Relaxed structures: CaH2

Hydrostatic pressure was applied to CaH2. The atoms and the lattice relaxed at each pressure.

CaH2 (Fm-3m), relaxed in AM05 (ABINIT):
{"group": "Fm-3m", "cell": {"a": 5.394}, "sites": [["Ca", "4a", 0, 0, 0], ["H", "8c", 0.25, 0.25, 0.25]]}

CaH2 (Fm-3m), relaxed in vdW-DF-C09 (SIESTA):
{"group": "Fm-3m", "cell": {"a": 5.38}, "sites": [["Ca", "4a", 0, 0, 0], ["H", "8c", 0.25, 0.25, 0.25]]}

CaH2 (Fm-3m), at 1.5 GPa, relaxed in PBEsol (VASP):
{"group": "Fm-3m", "cell": {"a": 5.313}, "sites": [["Ca", "4a", 0, 0, 0], ["H", "8c", 0.25, 0.25, 0.25]]}

CaH2 (Fm-3m), at 1.5 GPa, relaxed in AM05 (ABINIT):
{"group": "Fm-3m", "cell": {"a": 5.336}, "sites": [["Ca", "4a", 0, 0, 0], ["H", "8c", 0.25, 0.25, 0.25]]}

CaH2 (Fm-3m), at 1.5 GPa, relaxed in vdW-DF-C09 (SIESTA):
{"group": "Fm-3m", "cell": {"a": 5.321}, "sites": [["Ca", "4a", 0, 0, 0], ["H", "8c", 0.25, 0.25, 0.25]]}

CaH2 (Fm-3m), at 3 GPa, relaxed in PBEsol (VASP):
{"group": "Fm-3m", "cell": {"a": 5.265}, "sites": [["Ca", "4a", 0, 0, 0], ["H", "8c", 0.25, 0.25, 0.25]]}

CaH2 (Fm-3m), at 3 GPa, relaxed in AM05 (ABINIT):
{"group": "Fm-3m", "cell": {"a": 5.285}, "sites": [["Ca", "4a", 0, 0, 0], ["H", "8c", 0.25, 0.25, 0.25]]}

CaH2 (Fm-3m), at 3 GPa, relaxed in vdW-DF-C09 (SIESTA):
{"group": "Fm-3m", "cell": {"a": 5.271}, "sites": [["Ca", "4a", 0, 0, 0], ["H", "8c", 0.25, 0.25, 0.25]]}

CaH2 (Fm-3m), at 4.5 GPa, relaxed in PBEsol (VASP):
{"group": "Fm-3m", "cell": {"a": 5.221}, "sites": [["Ca", "4a", 0, 0, 0], ["H", "8c", 0.25, 0.25, 0.25]]}

CaH2 (Fm-3m), at 4.5 GPa, relaxed in AM05 (ABINIT):
{"group": "Fm-3m", "cell": {"a": 5.238}, "sites": [["Ca", "4a", 0, 0, 0], ["H", "8c", 0.25, 0.25, 0.25]]}

CaH2 (Fm-3m), at 4.5 GPa, relaxed in vdW-DF-C09 (SIESTA):
{"group": "Fm-3m", "cell": {"a": 5.225}, "sites": [["Ca", "4a", 0, 0, 0], ["H", "8c", 0.25, 0.25, 0.25]]}
